Crystal record: Ag2HgSnS4 (Ama2)

This crystal was modelled from Ag2ZnSnS4 (I-42m) by rearranging the Zn and Ag atoms into a pattern of space group Ama2, then replacing Zn by Hg.

The geometry is from r2SCAN (VASP, 450 eV cutoff) under symmetry constraints. Single-point runs followed with the hybrid HSE06 (VASP). Values from PBEsol (VASP) and the machine-learned potential SevenNet-l3i5 follow a separate relaxation.

Computing times, on virtual CPUs of a shared Intel Xeon server
Method | k-points | One run
r2SCAN (VASP) | 4×4×3 | not given
r2SCAN (GPAW) | 4×4×3 | 3.7 min on 8 CPUs
PBEsol (VASP) | 4×4×3 | not given
TASK (VASP) | 4×4×3 | not given
HSE06 (VASP) | 2×2×2 | not given
PBE0 (VASP) | 2×2×2 | not given
SevenNet-l3i5 | n/a | under 1 s on 1 CPU
One run is the wall time to compute the 16-atom cell from scratch, at fixed geometry with those k-points, plus any analysis of its bands, orbitals and charges, which differs between methods.

Spin-orbit coupling is left out of the properties listed below, though the crystal holds Hg. The formation energy's elemental references include the S8 molecule.

Band gap (eV): r2SCAN gives 0.00, HSE06 gives 0.68, PBEsol gives 0.00
Formation energy (eV/atom): r2SCAN gives −0.302, PBEsol gives −0.234, SevenNet-l3i5 gives −0.237
Volume per atom (Å³): r2SCAN gives 24.77, PBEsol gives 23.97, SevenNet-l3i5 gives 25.62
Bulk modulus (GPa): SevenNet-l3i5 gives 49

It has no band gap in r2SCAN. PBE0 typically makes a semiconductor's gap 0.5 eV too wide. The hybrid PBE0 in the program VASP disagrees on the band gap, giving 1.34 eV.

At 0 K, SevenNet-l3i5 finds no imaginary vibration at the zone centre.

The crystal is orthorhombic, Ama2 (No. 40), with a = 8.308 Å, b = 8.334 Å, c = 11.448 Å. Its sites are S 8c (0.011, 0.241, 0.1286), 4b (1/4, 0.011, 0.3694), 4b (1/4, 0.492, 0.3701); Ag 4b (1/4, 0.247, 0.7495), 4a (0, 0, 0.9923); Hg 4a (0, 0, 0.5108); Sn 4b (1/4, 0.258, 0.2508). Ag has 4 S at 2.51 to 2.59 Å; Sn has 4 S at 2.38 to 2.46 Å; Hg has 4 S at 2.54 to 2.63 Å.